Relaxed structures: LiHoSe2

Films of LiHoSe2 with (11-20) faces were cut to different thicknesses. Each has the bulk's composition, and bare surfaces. The in-plane lattice was held at the bulk's, and all atoms relaxed.

LiHoSe2 (R-3m), spin-polarized, relaxed in PBEsol:
{"group": "R-3m", "cell": {"a": 4.011, "c": 18.961}, "sites": [["Ho", "3b", 0, 0, 0.5], ["Li", "3a", 0, 0, 0], ["Se", "6c", 0, 0, 0.2515]]}

LiHoSe2 (R-3m), spin-polarized, relaxed in r2SCAN:
{"group": "R-3m", "cell": {"a": 4.046, "c": 19.425}, "sites": [["Ho", "3b", 0, 0, 0.5], ["Li", "3a", 0, 0, 0], ["Se", "6c", 0, 0, 0.2502]]}

The (11-20) surface of LiHoSe2 (R-3m), 4.0 Å film, spin-polarized, relaxed in PBEsol:
8
Lattice="6.7314 -0.0182 0 -2.3721 6.5294 0 0 0 15" pbc="T T F"
Se 1.145 1.545 6.36
Se 3.215 4.966 6.36
Ho 3.366 -0.009 6.873
Li -1.186 3.265 7.032
Li 0 0 7.968
Ho 2.18 3.256 8.127
Se 4.401 1.702 8.64
Se -0.041 4.809 8.64
